Relaxed structures: WP

The crystal structure of WP was changed from WC type to wurtzite, NiAs type, rocksalt or zinc blende. The composition was held, and the atoms and the lattice relaxed within each structure's symmetry.

WP (Fm-3m), unstable to distortion according to a learned potential, relaxed in PBEsol (Quantum ESPRESSO):
{"group": "Fm-3m", "cell": {"a": 4.917}, "sites": [["P", "4b", 0, 0, 0.5], ["W", "4a", 0, 0, 0]]}

WP (F-43m), unstable to distortion according to a learned potential, relaxed in PBEsol (Quantum ESPRESSO):
{"group": "F-43m", "cell": {"a": 5.371}, "sites": [["P", "4d", 0.25, 0.25, 0.75], ["W", "4a", 0, 0, 0]]}
